Relaxed structures: CoFe

Superlattices of CoFe and MnFe were built with (001) interfaces. Each has n planes of Co and then n of Mn, and n was varied. Each stands free: its atoms and lattice relaxed, so the two kinds of layer share one in-plane lattice. The two pure crystals are given unstrained, in the same structure.

CoFe (Pm-3m), spin-polarized, relaxed in PBEsol (VASP):
{"group": "Pm-3m", "cell": {"a": 2.8}, "sites": [["Co", "1b", 0.5, 0.5, 0.5], ["Fe", "1a", 0, 0, 0]]}

CoFe (Pm-3m), spin-polarized, relaxed in OFR2 (VASP):
{"group": "Pm-3m", "cell": {"a": 2.806}, "sites": [["Co", "1b", 0.5, 0.5, 0.5], ["Fe", "1a", 0, 0, 0]]}

MnCoFe2 (P4/mmm), 1 + 1 superlattice, spin-polarized, relaxed in PBEsol (VASP):
{"group": "P4/mmm", "cell": {"a": 2.768, "c": 5.642}, "sites": [["Co", "1d", 0.5, 0.5, 0.5], ["Fe", "2g", 0, 0, 0.2489], ["Mn", "1c", 0.5, 0.5, 0]]}

MnCoFe2 (P4/mmm), 1 + 1 superlattice, spin-polarized, relaxed in OFR2 (VASP):
{"group": "P4/mmm", "cell": {"a": 2.792, "c": 5.629}, "sites": [["Co", "1d", 0.5, 0.5, 0.5], ["Fe", "2g", 0, 0, 0.25], ["Mn", "1c", 0.5, 0.5, 0]]}

MnCoFe2 (P4/mmm), 2 + 2 superlattice, spin-polarized, relaxed in PBEsol (VASP):
{"group": "P4/mmm", "cell": {"a": 2.782, "c": 11.184}, "sites": [["Co", "2h", 0.5, 0.5, 0.3746], ["Fe", "1a", 0, 0, 0], ["Fe", "1b", 0, 0, 0.5], ["Fe", "2g", 0, 0, 0.2482], ["Mn", "2h", 0.5, 0.5, 0.1227]]}

MnCoFe2 (P4/mmm), 3 + 3 superlattice, spin-polarized, relaxed in PBEsol (VASP):
{"group": "P4/mmm", "cell": {"a": 2.785, "c": 16.745}, "sites": [["Co", "1d", 0.5, 0.5, 0.5], ["Co", "2h", 0.5, 0.5, 0.3323], ["Fe", "2g", 0, 0, 0.0827], ["Fe", "2g", 0, 0, 0.2482], ["Fe", "2g", 0, 0, 0.4159], ["Mn", "1c", 0.5, 0.5, 0], ["Mn", "2h", 0.5, 0.5, 0.1638]]}

MnCoFe2 (P4/mmm), 4 + 4 superlattice, spin-polarized, relaxed in PBEsol (VASP):
{"group": "P4/mmm", "cell": {"a": 2.784, "c": 22.331}, "sites": [["Co", "2h", 0.5, 0.5, 0.3111], ["Co", "2h", 0.5, 0.5, 0.4369], ["Fe", "1a", 0, 0, 0], ["Fe", "1b", 0, 0, 0.5], ["Fe", "2g", 0, 0, 0.1239], ["Fe", "2g", 0, 0, 0.2479], ["Fe", "2g", 0, 0, 0.3739], ["Mn", "2h", 0.5, 0.5, 0.0615], ["Mn", "2h", 0.5, 0.5, 0.1847]]}

MnFe (Pm-3m), spin-polarized, relaxed in PBEsol (VASP):
{"group": "Pm-3m", "cell": {"a": 2.772}, "sites": [["Fe", "1a", 0, 0, 0], ["Mn", "1b", 0.5, 0.5, 0.5]]}

MnFe (Pm-3m), spin-polarized, relaxed in OFR2 (VASP):
{"group": "Pm-3m", "cell": {"a": 2.782}, "sites": [["Fe", "1a", 0, 0, 0], ["Mn", "1b", 0.5, 0.5, 0.5]]}
